Relaxed structures: CsAuBr3

Films of CsAuBr3 with (100) faces were cut to different thicknesses. Each has the bulk's composition, and bare surfaces. The in-plane lattice was held at the bulk's, and all atoms relaxed.

CsAuBr3 (I4/mmm), relaxed in PBE:
{"group": "I4/mmm", "cell": {"a": 7.943, "c": 11.799}, "sites": [["Au", "2a", 0, 0, 0], ["Au", "2b", 0, 0, 0.5], ["Br", "4e", 0, 0, 0.2924], ["Br", "8h", 0.2231, 0.2231, 0], ["Cs", "4d", 0, 0.5, 0.25]]}

The (100) surface of CsAuBr3 (I4/mmm), 4.0 Å film, relaxed in PBE:
10
Lattice="11.799 0 0 0 7.943 0 0 0 16.5418" pbc="T T F"
Br 5.899 2.214 6.525
Br 5.899 5.728 6.525
Cs 3.372 0 8.271
Cs 8.427 0 8.271
Au 0 3.971 8.271
Br 2.409 3.971 8.271
Au 5.899 3.971 8.271
Br 9.39 3.971 8.271
Br 5.899 2.214 10.017
Br 5.899 5.728 10.017

The (100) surface of CsAuBr3 (I4/mmm), 7.9 Å film, relaxed in PBE:
20
Lattice="11.799 0 0 0 7.943 0 0 0 20.5165" pbc="T T F"
Br 5.899 2.167 6.655
Br 5.899 5.776 6.655
Au 0 3.971 8.245
Br 2.425 3.971 8.162
Br 9.374 3.971 8.162
Au 5.899 3.971 8.374
Cs 3.275 0 8.489
Cs 8.524 0 8.489
Br 5.899 2.239 10.176
Br 5.899 5.704 10.176
Br 0 1.732 10.341
Br 0 6.211 10.341
Cs 2.625 3.971 12.028
Cs 9.174 3.971 12.028
Au 0 0 12.142
Au 5.899 0 12.271
Br 3.475 0 12.354
Br 8.324 0 12.354
Br 0 1.804 13.861
Br 0 6.139 13.861

The (100) surface of CsAuBr3 (I4/mmm), 11.9 Å film, relaxed in PBE:
30
Lattice="11.799 0 0 0 7.943 0 0 0 24.4912" pbc="T T F"
Br 5.899 2.175 6.562
Br 5.899 5.768 6.562
Br 2.426 3.971 8.221
Br 9.373 3.971 8.221
Au 0 3.971 8.301
Au 5.899 3.971 8.277
Cs 3.203 0 8.416
Cs 8.596 0 8.416
Br 5.899 2.231 10.068
Br 5.899 5.712 10.068
Br 0 1.763 10.462
Br 0 6.18 10.462
Au 0 0 12.246
Br 3.454 0 12.246
Au 5.899 0 12.246
Br 8.345 0 12.246
Cs 2.785 3.971 12.246
Cs 9.014 3.971 12.246
Br 0 1.763 14.029
Br 0 6.18 14.029
Br 5.899 2.231 14.423
Br 5.899 5.712 14.423
Cs 3.203 0 16.075
Cs 8.596 0 16.075
Au 0 3.971 16.19
Au 5.899 3.971 16.214
Br 2.426 3.971 16.27
Br 9.373 3.971 16.27
Br 5.899 2.175 17.929
Br 5.899 5.768 17.929

The (100) surface of CsAuBr3 (I4/mmm), 15.9 Å film, relaxed in PBE:
40
Lattice="11.799 0 0 0 7.943 0 0 0 28.4659" pbc="T T F"
Br 5.899 2.173 6.565
Br 5.899 5.77 6.565
Br 2.426 3.971 8.214
Br 9.373 3.971 8.214
Au 0 3.971 8.307
Au 5.899 3.971 8.281
Cs 3.223 0 8.422
Cs 8.576 0 8.422
Br 5.899 2.23 10.075
Br 5.899 5.713 10.075
Br 0 1.757 10.409
Br 0 6.186 10.409
Au 0 0 12.189
Au 5.899 0 12.249
Cs 2.879 3.971 12.219
Cs 8.92 3.971 12.219
Br 3.453 0 12.251
Br 8.346 0 12.251
Br 0 1.776 13.963
Br 0 6.167 13.963
Br 5.899 2.195 14.503
Br 5.899 5.748 14.503
Cs 3.02 0 16.247
Cs 8.779 0 16.247
Au 0 3.971 16.217
Br 2.446 3.971 16.215
Br 9.353 3.971 16.215
Au 5.899 3.971 16.277
Br 5.899 2.214 18.057
Br 5.899 5.729 18.057
Br 0 1.742 18.391
Br 0 6.201 18.391
Cs 2.677 3.971 20.044
Cs 9.122 3.971 20.044
Au 0 0 20.185
Au 5.899 0 20.159
Br 3.473 0 20.252
Br 8.326 0 20.252
Br 0 1.799 21.901
Br 0 6.144 21.901
